Computed properties of Mg5ZnGeO8 (Immm)

This crystal was built from Mg6GeO8 (Fm-3m) by replacing 16.7% of the Mg by Zn in an ordered pattern.

Method
The geometry is from PBEsol (VASP, 520 eV cutoff) under symmetry constraints. Single-point runs followed with the hybrid HSE06 (VASP). Values from the machine-learned potential MACE-MPA-0 and r2SCAN (GPAW) follow a separate relaxation.

Computing times, on virtual CPUs of a shared AMD EPYC server
Method | k-points | One run
PBEsol (VASP) | 5×5×5 | not given
r2SCAN (GPAW) | 5×5×5 | 17 min on 8 CPUs
SCAN+rVV10 (VASP) | 5×5×5 | not given
PBE0 (VASP) | 3×3×3 | not given
HSE06 (VASP) | 3×3×3 | not given
MACE-MPA-0 | n/a | under 1 s on 1 CPU
One run is the wall time to compute the 15-atom cell from scratch, at fixed geometry with those k-points, plus any analysis of its bands, orbitals and charges, which differs between methods.

Structure
The crystal is orthorhombic (Immm). Its primitive cell in fractional coordinates:
a, b, c = 5.957, 5.953, 5.953 Å; α, β, γ = 59.97°, 59.98°, 59.98°
O 0.2466 0.2534 0.2534
O 0.7534 0.7466 0.7466
O 0.772 0.228 0.228
O 0.228 0.772 0.772
O 0.2258 0.7708 0.2292
O 0.7742 0.2292 0.7708
O 0.2258 0.2292 0.7708
O 0.7742 0.7708 0.2292
Zn 0.5 0 0
Mg 0.5 0 0.5
Mg 0 0.5 0.5
Mg 0 0.5 0
Mg 0.5 0.5 0
Mg 0 0 0.5
Ge 0 0 0

Mg has 6 O at 2.08 to 2.11 Å; Zn has 6 O at 2.13 Å; Ge has 6 O at 1.92 Å.

Properties
Property | Method and value
Band gap (eV) | PBEsol gives 3.44, HSE06 gives 5.35, r2SCAN gives 4.23
Formation energy (eV/atom) | PBEsol gives −2.456, MACE-MPA-0 gives −2.463, r2SCAN gives −2.575
Volume per atom (Å³) | PBEsol gives 9.95, MACE-MPA-0 gives 10.30, r2SCAN gives 9.93
Mean static permittivity | PBEsol gives 10.1
Bulk modulus (GPa) | PBEsol gives 148, MACE-MPA-0 gives 132
Harmonic-mean electron mass (m_e) | PBEsol gives 0.329

In PBEsol the gap is direct; the valence edge is mainly O p and Zn d.

Stability
At 0 K, PBEsol finds no imaginary vibration at the zone centre.